Tetragonal Ba2Au6SiGe from first principles

Ba2Au6SiGe was built from BaAu3Ge (P4/nmm) by replacing 50% of the Ge by Si in an ordered pattern.

We optimised the atoms and lattice with plane-wave r2SCAN in VASP, keeping the symmetry. For comparison we relaxed it with PBEsol (GPAW), the machine-learned potential PET-MAD-S 1.6 and SOGGA (VASP).

Computing times, on virtual CPUs of a shared Intel Xeon server
Method | k-points | One run
r2SCAN (VASP) | 5×5×6 | not given
r2SCAN (GPAW) | 5×5×6 | 1.9 min on 6 CPUs
PBEsol (GPAW) | 5×5×6 | 2.4 min on 2 CPUs
SOGGA (VASP) | 5×5×6 | not given
r2SCAN+D3(BJ) (VASP) | 5×5×6 | not given
PET-MAD-S 1.6 | n/a | under 1 s on 1 CPU
One run is the wall time to compute the 10-atom cell from scratch, at fixed geometry with those k-points, plus any analysis of its bands, orbitals and charges, which differs between methods.

SOGGA is a GGA for solids, which keeps the gradient expansion to second order. The density of states is a broadened average over interpolated bands, and can be 20% or more from the value at the Fermi level itself.

The crystal is tetragonal (P4mm). Its primitive cell in extended XYZ format, in Å:
10
Lattice="6.5997 0 0 0 6.5997 0 0 0 5.3226" pbc="T T T"
Si 3.3 0 3.717
Ge 0 3.3 1.589
Ba 0 0 0.009
Ba 3.3 3.3 0.009
Au 3.3 0 0.823
Au 0 3.3 4.385
Au 1.687 4.987 2.689
Au 4.913 4.987 2.689
Au 4.913 1.613 2.689
Au 1.687 1.613 2.689

At 0 K, PET-MAD-S 1.6 finds no imaginary vibration in a supercell of 80 atoms.

Property | Method and value
Formation energy (eV/atom) | r2SCAN gives −0.606, PBEsol gives −0.549, PET-MAD-S 1.6 gives −0.598, SOGGA gives −0.532
Volume per atom (Å³) | r2SCAN gives 23.18, PBEsol gives 22.68, PET-MAD-S 1.6 gives 23.26, SOGGA gives 21.98
Bulk modulus (GPa) | PET-MAD-S 1.6 gives 68
Density of states within 0.4 eV of E_F (states/eV per atom) | r2SCAN gives 0.40, PBEsol gives 0.42, SOGGA gives 0.42

It has no band gap in r2SCAN.